Relaxed structures: HgBeZn2S2Se2

Shear strain was applied to HgBeZn2S2Se2 between [001] and [010]. The strain is the decrease of the right angle between them, in hundredths of a radian. Indices refer to the conventional cell of the ordered crystal (P2). Only the atoms relaxed in the strained cells.

HgBeZn2S2Se2 (P2), relaxed in AM05 (VASP):
{"group": "P2", "cell": {"a": 5.454, "b": 5.537, "c": 5.54, "beta": 90.63}, "sites": [["Be", "1b", 0, 0.4839, 0.5], ["Hg", "1a", 0, 0.0122, 0], ["S", "2e", 0.2479, 0.2764, 0.7222], ["Se", "2e", 0.2484, 0.7216, 0.2778], ["Zn", "1c", 0.5, 0.4914, 0], ["Zn", "1d", 0.5, 0.0164, 0.5]]}

HgBeZn2S2Se2 (P2), +1.5% shear strain between [001] and [010], relaxed in HSE06 (our DFT code):
8
Lattice="5.5715 0.0418 -0.0021 0.0627 0.0005 5.4803 -0.0418 -5.5678 0" pbc="T T T"
Hg -0.035 -5.502 0.029
S 1.538 -4.011 1.34
Se 4.025 -1.521 1.338
Zn 2.778 -5.459 2.745
Zn 5.577 -2.785 2.744
S 4.043 -4.004 4.129
Se 1.577 -1.535 4.118
Be 2.825 -2.852 5.47

HgBeZn2S2Se2 (P2), +1.5% shear strain between [001] and [010], relaxed in PBEsol (our DFT code):
8
Lattice="5.5201 0.0414 0 0.0642 0.0005 5.4302 -0.0414 -5.5174 0" pbc="T T T"
Hg -0.034 -5.443 0.03
S 1.525 -3.975 1.342
Se 3.988 -1.509 1.335
Zn 2.754 -5.409 2.721
Zn 5.526 -2.766 2.722
S 4.007 -3.969 4.078
Se 1.564 -1.522 4.072
Be 2.801 -2.827 5.421

HgBeZn2S2Se2 (P2), +1.5% shear strain between [001] and [010], relaxed in r2SCAN (our DFT code):
8
Lattice="5.5625 0.0417 0.0004 0.0651 0.0005 5.4618 -0.0417 -5.5578 0" pbc="T T T"
Hg -0.034 -5.481 0.037
Se 4.022 -1.521 1.344
S 1.541 -4.003 1.352
Zn 2.775 -5.455 2.737
Zn 5.569 -2.785 2.737
S 4.037 -3.999 4.099
Se 1.57 -1.531 4.095
Be 2.823 -2.845 5.448

HgBeZn2S2Se2 (P2), +3% shear strain between [001] and [010], relaxed in HSE06 (our DFT code):
8
Lattice="5.5715 0.0836 -0.0021 0.0627 0.001 5.4803 -0.0835 -5.5678 0" pbc="T T T"
Hg -0.071 -5.505 0.058
S 1.51 -3.995 1.334
Se 4.008 -1.494 1.329
Zn 5.552 -2.743 2.75
Zn 2.74 -5.436 2.751
S 4.018 -3.979 4.124
Se 1.56 -1.518 4.107
Be 2.802 -2.83 5.459

HgBeZn2S2Se2 (P2), +3% shear strain between [001] and [010], relaxed in PBEsol (our DFT code):
8
Lattice="5.5201 0.0828 0 0.0642 0.001 5.4302 -0.0828 -5.5174 0" pbc="T T T"
Hg -0.068 -5.443 0.062
S 1.499 -3.956 1.337
Se 3.971 -1.483 1.323
Zn 2.715 -5.389 2.727
Zn 5.499 -2.725 2.728
S 3.982 -3.946 4.073
Se 1.546 -1.506 4.061
Be 2.778 -2.805 5.411

HgBeZn2S2Se2 (P2), +3% shear strain between [001] and [010], relaxed in r2SCAN (our DFT code):
8
Lattice="5.5625 0.0834 0.0004 0.0651 0.001 5.4618 -0.0834 -5.5578 0" pbc="T T T"
Hg -0.068 -5.482 0.073
S 1.516 -3.984 1.346
Se 4.004 -1.495 1.333
Zn 2.736 -5.433 2.742
Zn 5.542 -2.743 2.743
S 4.012 -3.977 4.094
Se 1.551 -1.514 4.083
Be 2.8 -2.824 5.434

HgBeZn2S2Se2 (P2), +4.5% shear strain between [001] and [010], relaxed in HSE06 (our DFT code):
8
Lattice="5.5715 0.1253 -0.0021 0.0627 0.0015 5.4803 -0.1253 -5.5678 0" pbc="T T T"
Hg -0.105 -5.504 0.086
S 1.483 -3.977 1.329
Se 3.993 -1.465 1.318
Zn 2.701 -5.416 2.756
Zn 5.526 -2.702 2.757
S 3.991 -3.955 4.119
Se 1.543 -1.503 4.097
Be 2.779 -2.809 5.451

HgBeZn2S2Se2 (P2), +4.5% shear strain between [001] and [010], relaxed in PBEsol (our DFT code):
8
Lattice="5.5201 0.1242 0 0.0642 0.0014 5.4302 -0.1241 -5.5174 0" pbc="T T T"
Hg -0.101 -5.444 0.092
S 1.472 -3.939 1.331
Se 3.955 -1.455 1.312
Zn 2.677 -5.366 2.732
Zn 5.472 -2.683 2.734
Se 1.528 -1.49 4.049
S 3.957 -3.923 4.069
Be 2.755 -2.784 5.401

HgBeZn2S2Se2 (P2), +4.5% shear strain between [001] and [010], relaxed in r2SCAN (our DFT code):
8
Lattice="5.5625 0.1251 0.0004 0.0651 0.0015 5.4618 -0.1251 -5.5578 0" pbc="T T T"
Hg -0.102 -5.483 0.108
S 1.49 -3.965 1.34
Se 3.987 -1.467 1.322
Zn 2.697 -5.412 2.747
Zn 5.516 -2.702 2.749
S 3.988 -3.955 4.089
Se 1.532 -1.496 4.072
Be 2.777 -2.802 5.421

HgBeZn2S2Se2 (P2), +4.5% shear strain between [001] and [010], relaxed in AM05 (VASP):
8
Lattice="5.5399 0.1246 -0.0024 0.0621 0.0014 5.4539 -0.1246 -5.537 0.0001" pbc="T T T"
Hg -0.104 -5.471 0.083
S 1.474 -3.956 1.336
Se 3.969 -1.457 1.322
Zn 2.685 -5.382 2.743
Zn 5.494 -2.692 2.742
S 3.969 -3.933 4.086
Se 1.536 -1.497 4.066
Be 2.764 -2.793 5.428
